Relaxed structures: AuNiO2

In AuNiO2, every Ni atom was replaced by Cr, Fe or In. Each began in the structure of AuNiO2, and the atoms and the lattice relaxed within its symmetry.

AuNiO2 (R-3m), spin-polarized, relaxed in LDA+U (VASP):
{"group": "R-3m", "cell": {"a": 2.889, "c": 17.797}, "sites": [["Au", "3a", 0, 0, 0], ["Ni", "3b", 0, 0, 0.5], ["O", "6c", 0, 0, 0.1112]]}

AuNiO2 (R-3m), spin-polarized, relaxed in BEEF-vdW (VASP):
{"group": "R-3m", "cell": {"a": 3.013, "c": 18.357}, "sites": [["Au", "3a", 0, 0, 0], ["Ni", "3b", 0, 0, 0.5], ["O", "6c", 0, 0, 0.1132]]}

AuNiO2 (R-3m), spin-polarized, relaxed in HSE06 (our DFT code):
{"group": "R-3m", "cell": {"a": 2.986, "c": 17.944}, "sites": [["Au", "3a", 0, 0, 0], ["Ni", "3b", 0, 0, 0.5], ["O", "6c", 0, 0, 0.111]]}

AuNiO2 (R-3m), spin-polarized, relaxed in WC (SIESTA):
{"group": "R-3m", "cell": {"a": 2.928, "c": 18.206}, "sites": [["Au", "3a", 0, 0, 0], ["Ni", "3b", 0, 0, 0.5], ["O", "6c", 0, 0, 0.1136]]}

AuCrO2 (R-3m), spin-polarized, not the ground state, relaxed in BEEF-vdW (VASP):
{"group": "R-3m", "cell": {"a": 3.059, "c": 18.629}, "sites": [["Au", "3a", 0, 0, 0], ["Cr", "3b", 0, 0, 0.5], ["O", "6c", 0, 0, 0.114]]}

AuCrO2 (R-3m), spin-polarized, not the ground state, relaxed in HSE06 (our DFT code):
{"group": "R-3m", "cell": {"a": 3.026, "c": 18.177}, "sites": [["Au", "3a", 0, 0, 0], ["Cr", "3b", 0, 0, 0.5], ["O", "6c", 0, 0, 0.1136]]}

AuFeO2 (R-3m), spin-polarized, unstable to distortion according to a learned potential, relaxed in r2SCAN (our DFT code):
{"group": "R-3m", "cell": {"a": 3.048, "c": 18.494}, "sites": [["Au", "3a", 0, 0, 0], ["Fe", "3b", 0, 0, 0.5], ["O", "6c", 0, 0, 0.111]]}

AuFeO2 (R-3m), spin-polarized, unstable to distortion according to a learned potential, relaxed in PBEsol (our DFT code) (doubtful):
{"group": "R-3m", "cell": {"a": 2.826, "c": 18.837}, "sites": [["Au", "3a", 0, 0, 0], ["Fe", "3b", 0, 0, 0.5], ["O", "6c", 0, 0, 0.1143]]}

AuFeO2 (R-3m), spin-polarized, unstable to distortion according to a learned potential, relaxed in BEEF-vdW (VASP):
{"group": "R-3m", "cell": {"a": 3.095, "c": 18.772}, "sites": [["Au", "3a", 0, 0, 0], ["Fe", "3b", 0, 0, 0.5], ["O", "6c", 0, 0, 0.1106]]}

AuFeO2 (R-3m), spin-polarized, unstable to distortion according to a learned potential, relaxed in HSE06 (our DFT code):
{"group": "R-3m", "cell": {"a": 3.067, "c": 18.37}, "sites": [["Au", "3a", 0, 0, 0], ["Fe", "3b", 0, 0, 0.5], ["O", "6c", 0, 0, 0.1118]]}

AuInO2 (R-3m), relaxed in LDA+U (VASP):
{"group": "R-3m", "cell": {"a": 3.274, "c": 18.4}, "sites": [["Au", "3a", 0, 0, 0], ["In", "3b", 0, 0, 0.5], ["O", "6c", 0, 0, 0.1098]]}

AuInO2 (R-3m), relaxed in BEEF-vdW (VASP):
{"group": "R-3m", "cell": {"a": 3.384, "c": 18.877}, "sites": [["Au", "3a", 0, 0, 0], ["In", "3b", 0, 0, 0.5], ["O", "6c", 0, 0, 0.1107]]}

AuInO2 (R-3m), relaxed in WC (SIESTA):
{"group": "R-3m", "cell": {"a": 3.323, "c": 18.683}, "sites": [["Au", "3a", 0, 0, 0], ["In", "3b", 0, 0, 0.5], ["O", "6c", 0, 0, 0.11]]}

AuCrO2 (R-3m), held on the lattice of AuNiO2, spin-polarized, relaxed in r2SCAN (our DFT code):
{"group": "R-3m", "cell": {"a": 2.955, "c": 18.071}, "sites": [["Au", "3a", 0, 0, 0], ["Cr", "3b", 0, 0, 0.5], ["O", "6c", 0, 0, 0.1129]]}

AuCrO2 (R-3m), held on the lattice of AuNiO2, spin-polarized, relaxed in PBEsol (our DFT code):
{"group": "R-3m", "cell": {"a": 2.924, "c": 18.071}, "sites": [["Au", "3a", 0, 0, 0], ["Cr", "3b", 0, 0, 0.5], ["O", "6c", 0, 0, 0.1128]]}

AuCrO2 (R-3m), held on the lattice of AuNiO2, spin-polarized, relaxed in BEEF-vdW (VASP):
{"group": "R-3m", "cell": {"a": 3.013, "c": 18.358}, "sites": [["Au", "3a", 0, 0, 0], ["Cr", "3b", 0, 0, 0.5], ["O", "6c", 0, 0, 0.1136]]}

AuCrO2 (R-3m), held on the lattice of AuNiO2, spin-polarized, relaxed in HSE06 (our DFT code):
{"group": "R-3m", "cell": {"a": 2.985, "c": 17.944}, "sites": [["Au", "3a", 0, 0, 0], ["Cr", "3b", 0, 0, 0.5], ["O", "6c", 0, 0, 0.1134]]}
